Relaxed structures: GeSi2N4

In GeSi2N4, a fraction x of the Ge atoms was replaced by Sn. Every composition used one cell of 14 atoms with 2 of these sites, and the atoms and the lattice relaxed.

GeSi2N4 (P21/m), relaxed in PBEsol+D3 (SIESTA):
{"group": "P2_1/m", "cell": {"a": 7.752, "b": 2.97, "c": 7.788, "beta": 119.57}, "sites": [["Ge", "2e", 0.2334, 0.25, 0.8289], ["N", "2e", 0.0398, 0.75, 0.3387], ["N", "2e", 0.3061, 0.75, 0.9849], ["N", "2e", 0.332, 0.25, 0.3037], ["N", "2e", 0.3374, 0.25, 0.661], ["Si", "2e", 0.1775, 0.25, 0.4079], ["Si", "2e", 0.4073, 0.75, 0.2399]]}

SnGeSi4N8 (Pm), relaxed in PBEsol (VASP):
{"group": "Pm", "cell": {"a": 7.827, "b": 3.014, "c": 7.959, "beta": 119.32}, "sites": [["Ge", "1b", 0.5967, 0.5, 0.8292], ["N", "1a", 0.0278, 0, 0.6856], ["N", "1a", 0.297, 0, 0.3567], ["N", "1a", 0.6774, 0, 0.9853], ["N", "1a", 0.6922, 0, 0.3481], ["N", "1b", 0.295, 0.5, 0.9938], ["N", "1b", 0.3276, 0.5, 0.6656], ["N", "1b", 0.7079, 0.5, 0.6661], ["N", "1b", 0.9724, 0.5, 0.2987], ["Si", "1a", 0.7754, 0, 0.5945], ["Si", "1a", 0.8367, 0, 0.238], ["Si", "1b", 0.1623, 0.5, 0.7505], ["Si", "1b", 0.2294, 0.5, 0.4177], ["Sn", "1a", 0.4022, 0, 0.1701]]}

SnGeSi4N8 (Pm), relaxed in PBEsol+D3 (SIESTA):
{"group": "Pm", "cell": {"a": 7.787, "b": 3.018, "c": 7.965, "beta": 118.92}, "sites": [["Ge", "1b", 0.5991, 0.5, 0.8314], ["N", "1a", 0.0246, 0, 0.6757], ["N", "1a", 0.3126, 0, 0.3682], ["N", "1a", 0.6747, 0, 0.9887], ["N", "1a", 0.6924, 0, 0.3455], ["N", "1b", 0.2667, 0.5, 0.9916], ["N", "1b", 0.3298, 0.5, 0.6698], ["N", "1b", 0.7088, 0.5, 0.666], ["N", "1b", 0.979, 0.5, 0.2971], ["Si", "1a", 0.7725, 0, 0.5913], ["Si", "1a", 0.843, 0, 0.24], ["Si", "1b", 0.1582, 0.5, 0.7478], ["Si", "1b", 0.2379, 0.5, 0.4225], ["Sn", "1a", 0.4009, 0, 0.1645]]}

SnSi2N4 (P21/m), relaxed in PBEsol (VASP):
{"group": "P2_1/m", "cell": {"a": 7.966, "b": 3.057, "c": 8.106, "beta": 119.02}, "sites": [["N", "2e", 0.0289, 0.25, 0.6938], ["N", "2e", 0.2878, 0.25, 0.3466], ["N", "2e", 0.3084, 0.75, 0.6511], ["N", "2e", 0.3108, 0.75, 0.992], ["Si", "2e", 0.1599, 0.75, 0.7518], ["Si", "2e", 0.2209, 0.75, 0.4096], ["Sn", "2e", 0.4051, 0.25, 0.1698]]}

SnSi2N4 (P21/m), relaxed in PBEsol+D3 (SIESTA):
{"group": "P2_1/m", "cell": {"a": 7.955, "b": 3.064, "c": 8.141, "beta": 118.85}, "sites": [["N", "2e", 0.0266, 0.25, 0.6937], ["N", "2e", 0.2929, 0.25, 0.3504], ["N", "2e", 0.3074, 0.75, 0.651], ["N", "2e", 0.3116, 0.75, 0.9898], ["Si", "2e", 0.1574, 0.75, 0.7505], ["Si", "2e", 0.2239, 0.75, 0.411], ["Sn", "2e", 0.4053, 0.25, 0.1684]]}
